Relaxed structures: MnFe6Ge

One point defect at a time was put into MnFe6Ge: Ge-on-Fe antisite (site 2 of 2); O interstitial. The perfect cell has 24 atoms. Its lattice was held, and the atoms relaxed.

MnFe6Ge (P-6m2), spin-polarized, relaxed in r2SCAN+rVV10:
{"group": "P-6m2", "cell": {"a": 5.225, "c": 4.251}, "sites": [["Fe", "3j", 0.0173, 0.5086, 0], ["Fe", "3k", 0.1751, 0.3502, 0.5], ["Ge", "1f", "2/3", "1/3", 0.5], ["Mn", "1a", 0, 0, 0]]}

A neutral Ge-on-Fe antisite (site 2 of 2) in MnFe6Ge (P-6m2), 24-atom cell, spin-polarized, relaxed in r2SCAN:
24
Lattice="-2.6231 4.5434 -4.265 5.2463 0 -4.265 -2.6231 -4.5434 -4.265" pbc="T T T"
Fe 1.323 2.246 -8.556
Fe 1.207 -2.299 -8.526
Mn -0.003 -0.011 -8.527
Fe -2.645 0.087 -8.489
Fe -1.375 2.26 -8.485
Fe -1.219 -3.77 -6.383
Fe 1.311 -3.695 -6.372
Ge -2.681 -1.657 -6.402
Fe -0.021 -1.641 -6.375
Ge 2.602 -1.502 -6.398
Ge -1.253 0.724 -6.398
Fe 3.856 0.712 -6.423
Fe -3.857 0.789 -6.394
Fe 1.41 0.838 -6.42
Fe -2.612 2.946 -6.401
Fe 2.655 2.941 -6.413
Ge 0.095 3.15 -6.393
Mn 0.007 0.008 -4.268
Mn 5.234 0.007 -4.265
Fe -2.645 0.061 -4.31
Fe 2.594 0.105 -4.269
Fe -1.398 2.247 -4.306
Fe 1.321 2.266 -4.265
Fe -1.283 -2.269 -4.239

A neutral Ge-on-Fe antisite (site 2 of 2) in MnFe6Ge (P-6m2), 24-atom cell, spin-polarized, relaxed in PBEsol (doubtful):
24
Lattice="-2.4867 4.3071 -4.0169 4.9734 0 -4.0169 -2.4867 -4.3071 -4.0169" pbc="T T T"
Mn 0.013 -0.012 -8.102
Fe 1.19 -2.181 -8.024
Fe -2.5 0.036 -8.035
Fe 2.466 0.012 -8.02
Fe 1.268 2.131 -8.033
Fe -1.226 -3.577 -6.02
Fe 1.252 -3.555 -6.013
Ge -2.554 -1.547 -6.022
Fe -0.006 -1.481 -6.019
Ge 2.498 -1.442 -6.025
Fe -3.719 0.711 -6.027
Ge -1.251 0.722 -6.025
Fe 1.279 0.746 -6.032
Fe 3.704 0.693 -6.038
Fe -2.476 2.865 -6.023
Fe 2.485 2.85 -6.031
Ge 0.063 2.986 -6.029
Fe -1.212 -2.164 -4.017
Fe 1.223 -2.142 -4.03
Mn 4.968 0.003 -4.017
Fe 2.484 0.06 -4.027
Fe -1.282 2.147 -4.016
Fe 1.262 2.143 -4.017
Mn 0.017 -0.005 -3.948

A neutral O interstitial in MnFe6Ge (P-6m2), 24-atom cell, spin-polarized, relaxed in r2SCAN:
25
Lattice="-2.6231 4.5434 -4.265 5.2463 0 -4.265 -2.6231 -4.5434 -4.265" pbc="T T T"
Fe -0.04 -1.53 -10.586
Fe -1.32 0.804 -10.577
Fe 2.532 0.033 -8.596
Fe 1.116 2.142 -8.57
Fe 1.074 -2.454 -8.528
Fe -2.353 -0.155 -8.519
Mn 0.066 -0.059 -8.493
Fe -3.874 0.816 -6.478
Ge -2.718 -1.569 -6.398
Fe -0.039 -1.554 -6.393
Ge 2.57 -1.49 -6.412
Fe -1.365 0.743 -6.402
Fe 1.458 0.842 -6.398
Ge -0.006 2.971 -6.384
Fe -1.23 -3.763 -6.317
O -1.426 -3.852 -4.265
Fe 1.216 -2.327 -4.265
Fe -1.311 -1.96 -4.276
Mn 4.857 -0.225 -4.265
Mn -0.018 0.087 -4.302
Fe -1.588 2.157 -4.267
Fe 2.413 -0.105 -4.225
Fe 1.294 2.176 -4.199
Fe 0.036 -1.546 -2.218
Fe -1.345 0.731 -2.209

A neutral O interstitial in MnFe6Ge (P-6m2), 24-atom cell, spin-polarized, relaxed in PBEsol (doubtful):
25
Lattice="-2.4867 4.3071 -4.0169 4.9734 0 -4.0169 -2.4867 -4.3071 -4.0169" pbc="T T T"
Fe 1.192 0.693 -10.076
Mn 0.027 -0.042 -8.051
Fe 2.431 0.068 -8.056
Fe 1.176 2.069 -8.053
Fe 1.144 -2.213 -8.036
Fe -2.232 -0.197 -8.026
Fe 1.175 -3.586 -6.026
Ge -2.578 -1.488 -6.025
Fe -0.029 -1.452 -6.034
Ge 2.413 -1.434 -6.009
Fe -1.272 0.701 -6.016
Fe 1.209 0.698 -6.025
Fe 3.632 0.697 -6.032
Fe -2.518 2.811 -6.024
Ge -0.035 2.807 -6.042
Fe 2.419 2.797 -6.018
O -1.269 -3.604 -4.017
Fe 1.167 -2.198 -4.017
Fe -1.287 -1.835 -4.024
Mn 4.671 -0.175 -4.017
Mn -0.023 0.045 -4
Fe 2.38 -0.016 -3.997
Fe -1.344 2.097 -4.015
Fe 1.274 2.071 -3.994
Fe 1.196 0.686 -1.974

A neutral O interstitial in MnFe6Ge (P-6m2), 24-atom cell, spin-polarized, relaxed in r2SCAN+rVV10:
25
Lattice="-2.6126 4.5251 -4.2506 5.2252 0 -4.2506 -2.6126 -4.5251 -4.2506" pbc="T T T"
Fe -0.035 -1.525 -10.554
Fe -1.304 0.8 -10.541
Fe 2.519 0.019 -8.56
Fe 1.071 -2.444 -8.496
Fe -2.344 -0.144 -8.491
Mn 0.064 -0.065 -8.465
Fe 1.109 2.128 -8.542
Fe -3.856 0.814 -6.453
Ge -2.704 -1.561 -6.376
Fe -0.034 -1.547 -6.368
Ge 2.565 -1.484 -6.384
Fe -1.357 0.744 -6.383
Fe 1.448 0.836 -6.376
Ge -0.003 2.964 -6.368
Fe -1.223 -3.746 -6.299
O -1.429 -3.842 -4.251
Fe 1.211 -2.318 -4.251
Fe -1.297 -1.958 -4.261
Mn 4.828 -0.229 -4.251
Mn -0.024 0.088 -4.287
Fe -1.581 2.15 -4.256
Fe 2.397 -0.103 -4.21
Fe 1.276 2.172 -4.192
Fe 0.041 -1.53 -2.211
Fe -1.338 0.732 -2.197
